Relaxed structures: Ca2SiO4

In Ca2SiO4, every Si atom was replaced by C or Sn. Each began in the structure of Ca2SiO4, and the atoms and the lattice relaxed within its symmetry.

Ca2SiO4 (Pnma), relaxed in r2SCAN (VASP):
{"group": "Pnma", "cell": {"a": 11.234, "b": 6.764, "c": 5.087}, "sites": [["Ca", "4a", 0, 0, 0], ["Ca", "4c", 0.2194, 0.75, 0.5097], ["O", "4c", 0.0389, 0.75, 0.2981], ["O", "4c", 0.0929, 0.25, 0.2524], ["O", "8d", 0.1623, 0.0556, 0.7023], ["Si", "4c", 0.0964, 0.25, 0.5723]]}

Ca2CO4 (Pnma), relaxed in r2SCAN (VASP):
{"group": "Pnma", "cell": {"a": 10.736, "b": 6.775, "c": 4.719}, "sites": [["C", "4c", 0.1, 0.25, 0.573], ["Ca", "4a", 0, 0, 0], ["Ca", "4c", 0.216, 0.75, 0.5182], ["O", "4c", 0.0237, 0.75, 0.3146], ["O", "4c", 0.094, 0.25, 0.2791], ["O", "8d", 0.1631, 0.0809, 0.6782]]}

Ca2CO4 (Pnma), relaxed in PBEsol (VASP):
{"group": "Pnma", "cell": {"a": 10.704, "b": 6.73, "c": 4.699}, "sites": [["C", "4c", 0.0999, 0.25, 0.5733], ["Ca", "4a", 0, 0, 0], ["Ca", "4c", 0.2164, 0.75, 0.5163], ["O", "4c", 0.0242, 0.75, 0.3146], ["O", "4c", 0.0945, 0.25, 0.2781], ["O", "8d", 0.163, 0.08, 0.68]]}

Ca2SnO4 (Pnma), relaxed in r2SCAN (VASP):
{"group": "Pnma", "cell": {"a": 11.562, "b": 6.822, "c": 5.56}, "sites": [["Ca", "4a", 0, 0, 0], ["Ca", "4c", 0.2219, 0.75, 0.5065], ["O", "4c", 0.0541, 0.75, 0.2777], ["O", "4c", 0.0932, 0.25, 0.2089], ["O", "8d", 0.1661, 0.0258, 0.7338], ["Sn", "4c", 0.0988, 0.25, 0.5579]]}

Ca2SnO4 (Pnma), relaxed in PBEsol (VASP):
{"group": "Pnma", "cell": {"a": 11.514, "b": 6.784, "c": 5.533}, "sites": [["Ca", "4a", 0, 0, 0], ["Ca", "4c", 0.2218, 0.75, 0.506], ["O", "4c", 0.0551, 0.75, 0.2761], ["O", "4c", 0.0934, 0.25, 0.2062], ["O", "8d", 0.1663, 0.0245, 0.7348], ["Sn", "4c", 0.0985, 0.25, 0.5574]]}

Ca2CO4 (Pnma), held on the lattice of Ca2SiO4, relaxed in r2SCAN (VASP):
{"group": "Pnma", "cell": {"a": 11.234, "b": 6.764, "c": 5.088}, "sites": [["C", "4c", 0.0976, 0.25, 0.5837], ["Ca", "4a", 0, 0, 0], ["Ca", "4c", 0.214, 0.75, 0.5015], ["O", "4c", 0.0223, 0.75, 0.3086], ["O", "4c", 0.0949, 0.25, 0.3074], ["O", "8d", 0.1573, 0.08, 0.6896]]}

Ca2CO4 (Pnma), held on the lattice of Ca2SiO4, relaxed in PBEsol (VASP):
{"group": "Pnma", "cell": {"a": 11.198, "b": 6.727, "c": 5.071}, "sites": [["C", "4c", 0.0972, 0.25, 0.5842], ["Ca", "4a", 0, 0, 0], ["Ca", "4c", 0.2141, 0.75, 0.4993], ["O", "4c", 0.023, 0.75, 0.3075], ["O", "4c", 0.0945, 0.25, 0.3073], ["O", "8d", 0.1571, 0.0794, 0.691]]}
